Relaxed structures: Mg8Bi

Films of Mg8Bi with (100) faces were cut to different thicknesses. Each has the bulk's composition, and bare surfaces. Indices refer to the conventional cell of the ordered crystal (I4/mmm). On the cubic axes of the simpler crystal in which Mg and Bi aren't told apart, (100) is of the type {110}. The in-plane lattice was held at the bulk's, and all atoms relaxed.

The (100) surface of Mg8Bi (I4/mmm), 4.9 Å film, relaxed in r2SCAN:
9
Lattice="9.7568 0 0 0 4.4285 0 0 0 16.3132" pbc="T T F"
Mg 3.186 0 6.549
Mg 6.571 0 6.549
Mg 0 0 6.587
Mg 1.565 2.214 8.157
Bi 4.878 2.214 8.157
Mg 8.192 2.214 8.157
Mg 0 0 9.726
Mg 3.186 0 9.765
Mg 6.571 0 9.765

The (100) surface of Mg8Bi (I4/mmm), 4.9 Å film, relaxed in PBEsol:
9
Lattice="9.7117 0 0 0 4.4487 0 0 0 16.3132" pbc="T T F"
Mg 0 0 6.595
Mg 3.166 0 6.566
Mg 6.545 0 6.566
Mg 1.562 2.224 8.157
Bi 4.856 2.224 8.157
Mg 8.15 2.224 8.157
Mg 0 0 9.718
Mg 3.166 0 9.747
Mg 6.545 0 9.747

The (100) surface of Mg8Bi (I4/mmm), 14.6 Å film, relaxed in r2SCAN:
27
Lattice="9.7568 0 0 0 4.4285 0 0 0 26.0249" pbc="T T F"
Mg 0 0 6.637
Mg 3.129 0 6.616
Mg 6.628 0 6.616
Bi 4.878 2.214 8.026
Mg 1.559 2.214 8.206
Mg 8.198 2.214 8.206
Mg 0 0 9.772
Mg 3.219 0 9.824
Mg 6.538 0 9.824
Mg 1.66 2.214 11.363
Mg 4.878 2.214 11.421
Mg 8.097 2.214 11.363
Bi 0 0 13.012
Mg 3.298 0 13.012
Mg 6.459 0 13.012
Mg 4.878 2.214 14.604
Mg 1.66 2.214 14.662
Mg 8.097 2.214 14.662
Mg 3.219 0 16.201
Mg 6.538 0 16.201
Mg 0 0 16.253
Mg 1.559 2.214 17.819
Mg 8.198 2.214 17.819
Bi 4.878 2.214 17.998
Mg 0 0 19.388
Mg 3.129 0 19.409
Mg 6.628 0 19.409

The (100) surface of Mg8Bi (I4/mmm), 14.6 Å film, relaxed in PBEsol:
27
Lattice="9.7117 0 0 0 4.4487 0 0 0 26.0249" pbc="T T F"
Mg 3.127 0 6.64
Mg 6.585 0 6.64
Mg 0 0 6.665
Bi 4.856 2.224 8.081
Mg 1.555 2.224 8.221
Mg 8.157 2.224 8.221
Mg 0 0 9.781
Mg 3.202 0 9.834
Mg 6.51 0 9.834
Mg 1.648 2.224 11.371
Mg 4.856 2.224 11.431
Mg 8.064 2.224 11.371
Bi 0 0 13.012
Mg 3.28 0 13.012
Mg 6.431 0 13.012
Mg 4.856 2.224 14.594
Mg 1.648 2.224 14.654
Mg 8.064 2.224 14.654
Mg 0 0 16.244
Mg 3.202 0 16.191
Mg 6.51 0 16.191
Mg 1.555 2.224 17.804
Mg 8.157 2.224 17.804
Bi 4.856 2.224 17.944
Mg 0 0 19.36
Mg 3.127 0 19.385
Mg 6.585 0 19.385

The (100) surface of Mg8Bi (I4/mmm), 19.4 Å film, relaxed in r2SCAN:
36
Lattice="9.7568 0 0 0 4.4285 0 0 0 30.8808" pbc="T T F"
Mg 0 0 6.639
Mg 3.141 0 6.583
Mg 6.616 0 6.583
Bi 4.878 2.214 7.975
Mg 1.568 2.214 8.205
Mg 8.189 2.214 8.205
Mg 0 0 9.785
Mg 3.221 0 9.813
Mg 6.535 0 9.813
Mg 1.667 2.214 11.367
Mg 4.878 2.214 11.397
Mg 8.09 2.214 11.367
Bi 0 0 13
Mg 3.295 0 13
Mg 6.462 0 13
Mg 4.878 2.214 14.577
Mg 1.663 2.214 14.676
Mg 8.094 2.214 14.676
Mg 3.216 0 16.205
Mg 6.541 0 16.205
Mg 0 0 16.304
Mg 1.583 2.214 17.881
Bi 4.878 2.214 17.881
Mg 8.174 2.214 17.881
Mg 0 0 19.483
Mg 3.212 0 19.513
Mg 6.545 0 19.513
Mg 1.657 2.214 21.068
Mg 4.878 2.214 21.096
Mg 8.1 2.214 21.068
Mg 3.311 0 22.676
Mg 6.446 0 22.676
Bi 0 0 22.906
Mg 4.878 2.214 24.242
Mg 1.737 2.214 24.298
Mg 8.019 2.214 24.298

The (100) surface of Mg8Bi (I4/mmm), 19.4 Å film, relaxed in PBEsol:
36
Lattice="9.7117 0 0 0 4.4487 0 0 0 30.8808" pbc="T T F"
Mg 3.129 0 6.632
Mg 6.583 0 6.632
Mg 0 0 6.684
Bi 4.856 2.224 8.019
Mg 1.566 2.224 8.234
Mg 8.146 2.224 8.234
Mg 0 0 9.808
Mg 3.206 0 9.836
Mg 6.506 0 9.836
Mg 1.656 2.224 11.384
Mg 4.856 2.224 11.414
Mg 8.056 2.224 11.384
Bi 0 0 13.015
Mg 3.279 0 13.011
Mg 6.433 0 13.011
Mg 4.856 2.224 14.579
Mg 1.652 2.224 14.68
Mg 8.059 2.224 14.68
Mg 3.203 0 16.201
Mg 6.508 0 16.201
Mg 0 0 16.302
Mg 1.577 2.224 17.87
Bi 4.856 2.224 17.866
Mg 8.134 2.224 17.87
Mg 0 0 19.466
Mg 3.2 0 19.497
Mg 6.512 0 19.497
Mg 1.65 2.224 21.044
Mg 8.061 2.224 21.044
Mg 4.856 2.224 21.072
Mg 3.29 0 22.647
Mg 6.421 0 22.647
Bi 0 0 22.862
Mg 1.727 2.224 24.249
Mg 4.856 2.224 24.197
Mg 7.985 2.224 24.249
